Relaxed structures: IrNiGe2

Films of IrNiGe2 with (100) faces were cut to different thicknesses. Each has the bulk's composition, and bare surfaces. Indices refer to the conventional cell of the ordered crystal (Pmn21). The in-plane lattice was held at the bulk's, and all atoms relaxed.

The (100) surface of IrNiGe2 (Pmn21), 3.6 Å film, relaxed in PBEsol (VASP):
8
Lattice="5.3313 0 0 0 6.0406 0 0 0 14.7921" pbc="T T F"
Ge 0.001 0 6.115
Ge 2.667 3.02 6.115
Ir 1.333 1.511 7.396
Ni 3.998 1.51 7.396
Ni 1.333 4.53 7.396
Ir 3.999 4.531 7.396
Ge 2.665 0 8.677
Ge 5.331 3.02 8.677

The (100) surface of IrNiGe2 (Pmn21), 5.4 Å film, relaxed in PBEsol (VASP):
12
Lattice="5.3313 0 0 0 6.0406 0 0 0 16.5843" pbc="T T F"
Ge 2.324 2.64 6.534
Ir 4.094 4.257 6.518
Ge 4.995 0.46 6.55
Ni 1.371 4.792 6.719
Ir 1.318 1.206 8.292
Ni 3.949 1.764 8.292
Ge 0.225 3.507 8.292
Ge 3.009 5.469 8.292
Ni 1.371 4.792 9.865
Ge 4.995 0.46 10.034
Ge 2.324 2.64 10.05
Ir 4.094 4.257 10.066

The (100) surface of IrNiGe2 (Pmn21), 7.2 Å film, relaxed in PBEsol (VASP):
16
Lattice="5.3313 0 0 0 6.0406 0 0 0 18.3764" pbc="T T F"
Ge 4.967 0.431 6.432
Ge 2.293 2.7 6.458
Ir 4.116 4.234 6.616
Ni 1.359 4.811 6.753
Ir 1.308 1.224 8.094
Ni 3.957 1.762 8.159
Ge 0.256 3.543 8.416
Ge 2.961 5.458 8.359
Ge 5.075 0.522 9.96
Ge 2.37 2.438 10.018
Ni 1.374 4.782 10.218
Ir 4.024 4.244 10.282
Ni 3.972 1.791 11.624
Ir 1.215 1.213 11.76
Ge 0.365 3.451 11.945
Ge 3.038 5.72 11.919
